Relaxed structures: Hg3S2Se

Films of Hg3S2Se with (11-20) faces were cut to different thicknesses. Each has the bulk's composition, and bare surfaces. Indices refer to the conventional cell of the ordered crystal (P3m1). On the cubic axes of the simpler crystal in which S and Se aren't told apart, (11-20) is of the type {110}. The in-plane lattice was held at the bulk's, and all atoms relaxed.

Hg3S2Se (P3m1), relaxed in r2SCAN:
{"group": "P3m1", "cell": {"a": 4.249, "c": 10.434}, "sites": [["Hg", "1a", 0, 0, 0.9896], ["Hg", "1b", "1/3", "2/3", 0.3426], ["Hg", "1c", "2/3", "1/3", 0.6668], ["S", "1a", 0, 0, 0.7448], ["S", "1c", "2/3", "1/3", 0.4202], ["Se", "1b", "1/3", "2/3", 0.086]]}

Hg3S2Se (P3m1), relaxed in r2SCAN+D4:
{"group": "P3m1", "cell": {"a": 4.232, "c": 10.394}, "sites": [["Hg", "1a", 0, 0, 0.9894], ["Hg", "1b", "1/3", "2/3", 0.3427], ["Hg", "1c", "2/3", "1/3", 0.6668], ["S", "1a", 0, 0, 0.7447], ["S", "1c", "2/3", "1/3", 0.4202], ["Se", "1b", "1/3", "2/3", 0.0862]]}

The (11-20) surface of Hg3S2Se (P3m1), 4.2 Å film, relaxed in r2SCAN:
12
Lattice="10.434 0 0 0 7.3591 0 0 0 15.106" pbc="T T F"
Se 9.449 1.38 6.177
S 2.494 3.887 6.363
S 5.942 6.29 6.378
Hg 7.055 1.045 7.175
Hg 0.151 3.509 7.197
Hg 3.603 5.966 7.22
Hg 3.603 2.287 7.886
Hg 7.055 4.725 7.931
Hg 0.151 7.189 7.909
S 2.494 0.207 8.743
S 5.942 2.61 8.728
Se 9.449 5.059 8.929

The (11-20) surface of Hg3S2Se (P3m1), 4.2 Å film, relaxed in PBEsol:
12
Lattice="10.3437 0 0 0 7.2955 0 0 0 15.106" pbc="T T F"
Se 9.366 1.37 6.184
S 2.475 3.852 6.367
S 5.892 6.232 6.38
Hg 6.989 1.032 7.173
Hg 0.152 3.484 7.195
Hg 3.571 5.916 7.216
Hg 3.571 2.268 7.89
Hg 6.989 4.68 7.933
Hg 0.152 7.132 7.911
S 2.475 0.204 8.739
S 5.892 2.584 8.726
Se 9.366 5.018 8.922

The (11-20) surface of Hg3S2Se (P3m1), 4.2 Å film, relaxed in r2SCAN+D4:
12
Lattice="10.394 0 0 0 7.3301 0 0 0 15.106" pbc="T T F"
Se 9.415 1.369 6.166
S 2.486 3.87 6.351
S 5.921 6.262 6.366
Hg 7.027 1.045 7.175
Hg 0.147 3.497 7.196
Hg 3.587 5.947 7.22
Hg 3.587 2.282 7.886
Hg 7.027 4.71 7.931
Hg 0.147 7.162 7.91
S 5.921 2.597 8.74
S 2.486 0.205 8.755
Se 9.415 5.035 8.94

The (11-20) surface of Hg3S2Se (P3m1), 6.3 Å film, relaxed in r2SCAN:
18
Lattice="10.434 0 0 0 7.3591 0 0 0 17.2121" pbc="T T F"
Se 9.549 1.202 6.223
S 2.637 3.722 6.383
S 6.011 6.201 6.392
Hg 7.061 1.038 6.927
Hg 0.223 3.451 6.866
Hg 3.607 5.93 6.944
S 2.503 0.158 8.606
Hg 10.302 0.254 8.606
Hg 3.359 2.62 8.606
S 5.973 2.605 8.606
Se 9.454 5.033 8.606
Hg 6.747 5.114 8.606
Hg 7.061 1.038 10.285
Hg 0.223 3.451 10.346
Hg 3.607 5.93 10.268
S 2.637 3.722 10.829
S 6.011 6.201 10.82
Se 9.549 1.202 10.989

The (11-20) surface of Hg3S2Se (P3m1), 6.3 Å film, relaxed in PBEsol:
18
Lattice="10.3437 0 0 0 7.2955 0 0 0 17.2121" pbc="T T F"
Se 9.466 1.189 6.24
S 2.616 3.689 6.398
S 5.96 6.144 6.406
Hg 0.221 3.42 6.89
Hg 6.997 1.026 6.952
Hg 3.577 5.879 6.968
S 2.481 0.165 8.606
Hg 10.224 0.249 8.606
Hg 3.329 2.603 8.606
S 5.916 2.589 8.606
Se 9.368 4.997 8.606
Hg 6.686 5.066 8.606
Hg 3.577 5.879 10.244
Hg 6.997 1.026 10.26
Hg 0.221 3.42 10.322
S 2.616 3.689 10.814
S 5.96 6.144 10.806
Se 9.466 1.189 10.972

The (11-20) surface of Hg3S2Se (P3m1), 6.3 Å film, relaxed in r2SCAN+D4:
18
Lattice="10.394 0 0 0 7.3301 0 0 0 17.2121" pbc="T T F"
Se 9.518 1.188 6.217
S 2.634 3.7 6.377
S 5.992 6.17 6.386
Hg 7.032 1.038 6.927
Hg 0.222 3.44 6.867
Hg 3.59 5.911 6.945
S 2.492 0.159 8.606
Hg 10.254 0.261 8.606
Hg 3.342 2.618 8.606
S 5.951 2.595 8.606
Se 9.417 5.011 8.606
Hg 6.714 5.104 8.606
Hg 7.032 1.038 10.285
Hg 0.222 3.44 10.345
Hg 3.59 5.911 10.267
S 2.634 3.7 10.835
S 5.992 6.17 10.826
Se 9.518 1.188 10.995

The (11-20) surface of Hg3S2Se (P3m1), 8.4 Å film, relaxed in r2SCAN:
24
Lattice="10.434 0 0 0 7.3591 0 0 0 19.3181" pbc="T T F"
Se 9.464 1.326 6.124
S 2.567 3.822 6.346
S 5.958 6.274 6.365
Hg 7.078 1.033 7.148
Hg 0.192 3.466 7.077
Hg 3.617 5.931 7.188
Hg 3.515 2.391 8.14
Hg 6.921 4.835 8.139
Hg 0.089 7.351 8.084
S 2.531 0.142 8.781
S 5.976 2.563 8.774
Se 9.479 5.02 8.807
Se 9.479 1.341 10.511
S 2.531 3.822 10.537
S 5.976 6.242 10.544
Hg 6.921 1.155 11.179
Hg 0.089 3.672 11.234
Hg 3.515 6.07 11.178
Hg 3.617 2.252 12.13
Hg 7.078 4.713 12.17
Hg 0.192 7.146 12.241
S 2.567 0.142 12.972
S 5.958 2.594 12.953
Se 9.464 5.005 13.194

The (11-20) surface of Hg3S2Se (P3m1), 8.4 Å film, relaxed in PBEsol:
24
Lattice="10.3437 0 0 0 7.2955 0 0 0 19.3181" pbc="T T F"
Se 9.389 1.294 6.152
S 2.562 3.77 6.381
S 5.921 6.202 6.396
Hg 0.202 3.423 7.07
Hg 7.012 1.02 7.151
Hg 3.593 5.876 7.187
Hg 0.062 0.027 8.17
Hg 3.457 2.409 8.25
Hg 6.837 4.833 8.243
S 2.516 0.128 8.786
S 5.931 2.533 8.784
Se 9.408 4.963 8.804
Se 9.408 1.315 10.514
S 2.516 3.775 10.532
S 5.931 6.18 10.535
Hg 6.837 1.185 11.075
Hg 0.062 3.675 11.148
Hg 3.457 6.057 11.068
Hg 3.593 2.228 12.131
Hg 7.012 4.668 12.167
Hg 0.202 7.071 12.248
S 2.562 0.122 12.937
S 5.921 2.554 12.922
Se 9.389 4.942 13.166

The (11-20) surface of Hg3S2Se (P3m1), 8.4 Å film, relaxed in r2SCAN+D4:
24
Lattice="10.394 0 0 0 7.3301 0 0 0 19.3181" pbc="T T F"
Se 9.429 1.319 6.125
S 2.561 3.803 6.349
S 5.937 6.246 6.366
Hg 0.192 3.454 7.092
Hg 7.051 1.03 7.163
Hg 3.603 5.909 7.203
Hg 6.892 4.819 8.148
Hg 0.087 7.324 8.088
Hg 3.499 2.385 8.153
S 2.521 0.14 8.799
S 5.954 2.551 8.792
Se 9.443 5 8.822
Se 9.443 1.335 10.496
S 2.521 3.805 10.519
S 5.954 6.216 10.526
Hg 6.892 1.154 11.17
Hg 0.087 3.659 11.23
Hg 3.499 6.05 11.165
Hg 3.603 2.244 12.115
Hg 7.051 4.695 12.155
Hg 0.192 7.119 12.226
S 2.561 0.138 12.969
S 5.937 2.581 12.953
Se 9.429 4.984 13.193
